Relaxed structures: Ba2ZrSnO6

In Ba2ZrSnO6, a fraction x of the Sn atoms was replaced by Pb. Every composition used one cell of 20 atoms with 2 of these sites, and the atoms and the lattice relaxed.

Ba4Zr2SnPbO12 (I4/mmm), relaxed in PBEsol (VASP):
{"group": "I4/mmm", "cell": {"a": 5.94, "c": 16.671}, "sites": [["Ba", "8g", 0, 0.5, 0.1245], ["O", "4e", 0, 0, 0.1275], ["O", "4e", 0, 0, 0.3758], ["O", "8f", 0.25, 0.25, 0.25], ["O", "8h", 0.244, 0.244, 0.5], ["Pb", "2a", 0, 0, 0], ["Sn", "2b", 0, 0, 0.5], ["Zr", "4e", 0, 0, 0.2517]]}
